Relaxed structures: Ag7Al

Films of Ag7Al with (100) faces were cut to different thicknesses. Each has the bulk's composition, and bare surfaces. The in-plane lattice was held at the bulk's, and all atoms relaxed.

The (100) surface of Ag7Al (I4/mmm), 4.0 Å film, relaxed in r2SCAN:
16
Lattice="4.0954 0 0 0 16.1841 0 0 0 15.0176" pbc="T T F"
Ag 2.048 8.092 6.17
Ag 0 6.006 6.339
Ag 0 10.178 6.339
Ag 2.048 3.946 6.541
Ag 2.048 12.238 6.541
Ag 0 1.847 6.691
Ag 0 14.338 6.691
Al 2.048 0 7.005
Al 0 8.092 8.013
Ag 2.048 6.245 8.327
Ag 2.048 9.939 8.327
Ag 0 4.146 8.477
Ag 0 12.038 8.477
Ag 2.048 2.086 8.679
Ag 2.048 14.098 8.679
Ag 0 0 8.847

The (100) surface of Ag7Al (I4/mmm), 4.0 Å film, relaxed in PBEsol:
16
Lattice="4.0337 0 0 0.0001 16.1577 0 0 0 15.0176" pbc="T T F"
Ag 2.017 8.079 6.202
Ag 0 5.988 6.359
Ag 0 10.169 6.359
Ag 2.017 3.945 6.546
Ag 2.017 12.213 6.546
Ag 0 1.87 6.705
Ag 0 14.287 6.705
Al 2.017 0 7.006
Al 0 8.079 8.012
Ag 2.017 6.209 8.313
Ag 2.017 9.949 8.313
Ag 0 4.134 8.472
Ag 0 12.024 8.472
Ag 2.017 2.09 8.659
Ag 2.017 14.067 8.659
Ag 0 0 8.815

The (100) surface of Ag7Al (I4/mmm), 6.1 Å film, relaxed in r2SCAN:
24
Lattice="4.0954 0 0 0 16.1841 0 0 0 17.0345" pbc="T T F"
Ag 0 1.92 6.428
Ag 0 14.264 6.428
Ag 2.048 4.016 6.486
Ag 0 6.086 6.548
Ag 0 10.099 6.548
Ag 2.048 12.168 6.486
Al 2.048 0 6.578
Ag 2.048 8.092 6.594
Ag 0 0 8.517
Ag 2.048 1.978 8.517
Ag 0 3.965 8.517
Ag 2.048 6.033 8.517
Al 0 8.092 8.517
Ag 2.048 10.151 8.517
Ag 0 12.219 8.517
Ag 2.048 14.206 8.517
Ag 2.048 8.092 10.44
Al 2.048 0 10.456
Ag 2.048 4.016 10.549
Ag 0 6.086 10.486
Ag 0 10.099 10.486
Ag 2.048 12.168 10.549
Ag 0 1.92 10.607
Ag 0 14.264 10.607

The (100) surface of Ag7Al (I4/mmm), 6.1 Å film, relaxed in PBEsol:
24
Lattice="4.0337 0 0 0.0001 16.1577 0 0 0 17.0345" pbc="T T F"
Ag 0 1.917 6.458
Ag 2.017 4.006 6.513
Ag 2.017 12.152 6.514
Ag 0 14.24 6.458
Al 2.017 0 6.589
Ag 0 6.069 6.573
Ag 2.017 8.079 6.626
Ag 0 10.089 6.573
Ag 0 0 8.517
Ag 2.017 1.976 8.517
Ag 0 3.955 8.517
Ag 2.017 6.014 8.517
Al 0 8.079 8.517
Ag 2.017 10.144 8.517
Ag 0 12.203 8.517
Ag 2.017 14.182 8.517
Al 2.017 0 10.445
Ag 2.017 8.079 10.408
Ag 2.017 4.006 10.521
Ag 0 6.069 10.462
Ag 0 10.088 10.462
Ag 2.017 12.152 10.521
Ag 0 1.917 10.577
Ag 0 14.24 10.577

The (100) surface of Ag7Al (I4/mmm), 8.1 Å film, relaxed in r2SCAN:
32
Lattice="4.0954 0 0 0 16.1841 0 0 0 19.0513" pbc="T T F"
Ag 2.048 3.792 6.446
Ag 0 5.982 6.386
Ag 2.048 8.092 6.428
Ag 0 10.202 6.386
Ag 2.048 12.392 6.446
Ag 0 1.695 6.539
Ag 0 14.489 6.539
Al 2.048 0 6.613
Al 0 8.092 8.227
Ag 2.048 5.957 8.322
Ag 2.048 10.227 8.322
Ag 0 3.927 8.46
Ag 0 12.257 8.46
Ag 2.048 1.929 8.651
Ag 2.048 14.255 8.651
Ag 0 0 8.906
Ag 2.048 8.092 10.146
Ag 0 6.163 10.4
Ag 0 10.021 10.4
Ag 2.048 4.165 10.591
Ag 2.048 12.019 10.591
Ag 0 2.135 10.729
Ag 0 14.049 10.729
Al 2.048 0 10.825
Al 0 8.092 12.438
Ag 2.048 6.397 12.513
Ag 2.048 9.787 12.513
Ag 0 0 12.623
Ag 0 4.3 12.606
Ag 0 11.884 12.606
Ag 2.048 2.11 12.665
Ag 2.048 14.074 12.665

The (100) surface of Ag7Al (I4/mmm), 8.1 Å film, relaxed in PBEsol:
32
Lattice="4.0337 0 0 0.0001 16.1577 0 0 0 19.0513" pbc="T T F"
Ag 0 5.988 6.445
Ag 0 10.17 6.445
Ag 2.017 3.829 6.491
Ag 2.017 8.079 6.483
Ag 2.017 12.329 6.491
Ag 0 1.739 6.577
Ag 0 14.419 6.577
Al 2.017 0 6.675
Al 0 8.079 8.28
Ag 2.017 5.958 8.368
Ag 2.017 10.2 8.368
Ag 0 3.933 8.478
Ag 0 12.225 8.478
Ag 2.017 1.943 8.648
Ag 2.017 14.215 8.648
Ag 0 0 8.871
Ag 2.017 8.079 10.181
Ag 0 6.136 10.403
Ag 0 10.022 10.403
Ag 2.017 4.146 10.573
Ag 2.017 12.011 10.573
Ag 0 2.121 10.684
Ag 0 14.037 10.684
Al 2.017 0 10.772
Al 0 8.079 12.377
Ag 2.017 6.34 12.474
Ag 2.017 9.817 12.474
Ag 0 0 12.568
Ag 2.017 2.091 12.607
Ag 0 4.25 12.561
Ag 0 11.908 12.561
Ag 2.017 14.067 12.607

The (100) surface of Ag7Al (I4/mmm), 10.1 Å film, relaxed in r2SCAN:
40
Lattice="4.0954 0 0 0 16.1841 0 0 0 21.0682" pbc="T T F"
Ag 0 1.826 6.424
Ag 2.048 3.981 6.433
Ag 2.048 12.203 6.433
Ag 0 14.358 6.424
Al 2.048 0 6.545
Ag 0 6.067 6.501
Ag 2.048 8.092 6.545
Ag 0 10.117 6.501
Ag 0 3.993 8.429
Al 0 8.092 8.419
Ag 0 12.191 8.429
Ag 2.048 1.979 8.475
Ag 2.048 6.07 8.474
Ag 2.048 10.114 8.474
Ag 2.048 14.205 8.475
Ag 0 0 8.634
Al 2.048 0 10.534
Ag 0 2.077 10.534
Ag 2.048 4.089 10.534
Ag 0 6.126 10.534
Ag 2.048 8.092 10.534
Ag 0 10.058 10.534
Ag 2.048 12.095 10.534
Ag 0 14.107 10.534
Ag 0 0 12.434
Ag 2.048 1.979 12.593
Ag 0 3.993 12.639
Ag 2.048 6.07 12.594
Al 0 8.092 12.649
Ag 2.048 10.114 12.594
Ag 0 12.191 12.639
Ag 2.048 14.205 12.593
Al 2.048 0 14.523
Ag 2.048 8.092 14.523
Ag 0 1.826 14.644
Ag 2.048 3.981 14.635
Ag 0 6.067 14.567
Ag 0 10.117 14.567
Ag 2.048 12.203 14.635
Ag 0 14.358 14.644

The (100) surface of Ag7Al (I4/mmm), 10.1 Å film, relaxed in PBEsol:
40
Lattice="4.0337 0 0 0.0001 16.1577 0 0 0 21.0682" pbc="T T F"
Ag 0 1.846 6.485
Ag 2.017 3.982 6.491
Ag 2.017 12.175 6.491
Ag 0 14.311 6.485
Al 2.017 0 6.612
Ag 0 6.061 6.554
Ag 2.017 8.079 6.593
Ag 0 10.097 6.554
Ag 2.017 1.987 8.507
Ag 0 3.99 8.461
Ag 2.017 6.058 8.503
Al 0 8.079 8.456
Ag 2.017 10.1 8.503
Ag 0 12.168 8.461
Ag 2.017 14.171 8.507
Ag 0 0 8.643
Al 2.017 0 10.534
Ag 0 2.068 10.534
Ag 2.017 4.087 10.534
Ag 0 6.108 10.534
Ag 2.017 8.079 10.534
Ag 0 10.05 10.534
Ag 2.017 12.071 10.534
Ag 0 14.09 10.534
Ag 0 0 12.425
Ag 2.017 1.986 12.561
Ag 0 3.99 12.608
Ag 2.017 6.058 12.565
Al 0 8.079 12.613
Ag 2.017 10.1 12.565
Ag 0 12.168 12.608
Ag 2.017 14.171 12.561
Al 2.017 0 14.456
Ag 0 6.061 14.514
Ag 2.017 8.079 14.475
Ag 0 10.097 14.514
Ag 0 1.846 14.583
Ag 2.017 3.982 14.577
Ag 2.017 12.175 14.577
Ag 0 14.312 14.583
